Computed properties of La4TaAs2Te (P2/m)

La4TaAs2Te was derived from La4SbAs2Te (P2/m) by replacing Sb by Ta.

Method
The geometry is from r2SCAN (our DFT code, 500 eV cutoff) under symmetry constraints. Values from the hybrid HSE06 (our DFT code) and PBEsol (our DFT code) follow a separate relaxation.

Computing times, on virtual CPUs of a shared AMD EPYC server
Method | k-points | One run
r2SCAN (our DFT code) | 5×8×5 | 1.9 min on 1 CPU
PBEsol (our DFT code) | 5×8×5 | 61 s on 1 CPU
r2SCAN+SOC (our DFT code) | 5×8×5 | 3.8 min on 2 CPUs
HSE06 (our DFT code) | 4×7×4 | 2.1 min on 4 CPUs
HSE12 (our DFT code) | 4×7×4 | 98 s on 4 CPUs
One run is the wall time to compute the 8-atom cell from scratch, at fixed geometry with those k-points, plus any analysis of its bands, orbitals and charges, which differs between methods.

A machine-learned potential finds that this structure, once disturbed, distorts and gains at least 114 meV per atom. HSE06 tends to make a metal's bands too wide and its moments too large, so a GGA is often nearer to measurement. The density of states is a broadened average over interpolated bands, and can be 20% or more from the value at the Fermi level itself. A review of the runs doubts the density of states, shear modulus, bulk modulus and formation energy from HSE06 (our DFT code) and HSE12 (our DFT code), as the run may have ended in a false, metastable or unconverged electronic or spin state.

Structure
The crystal is monoclinic (P2/m). Its primitive cell in extended XYZ format, in Å:
8
Lattice="7.7897 0 0.1702 0 4.2962 0 -2.4261 0 7.3065" pbc="T T T"
As -1.213 2.148 3.653
As 2.682 0 3.738
Ta 0 0 0
Te 3.895 2.148 0.085
La -0.136 0 5.529
La 5.5 0 1.948
La 1.322 2.148 2.001
La 4.041 2.148 5.476

Properties
Formation energy (eV/atom): r2SCAN gives −0.869, HSE06 gives −0.805, PBEsol gives −0.679
Volume per atom (Å³): r2SCAN gives 30.79, HSE06 gives 30.60, PBEsol gives 29.36
Bulk modulus (GPa): r2SCAN gives 60, HSE06 gives 58, PBEsol gives 63
Density of states at E_F (states/eV per atom): r2SCAN gives 0.90, HSE06 gives 0.70, PBEsol gives 1.13
Shear modulus (GPa): r2SCAN gives 27, HSE06 gives 25, PBEsol gives 25
Debye temperature from elasticity (K): r2SCAN gives 212, HSE06 gives 201, PBEsol gives 202

It has no band gap in r2SCAN, and the states at the Fermi level are mainly Ta d and La d. It has none in HSE06 or HSE12 either. PBEsol in the program GPAW has no result, as it didn't converge within the allowed steps.

Stability
At 0 K, PBEsol finds a vibration that is very soft or unstable.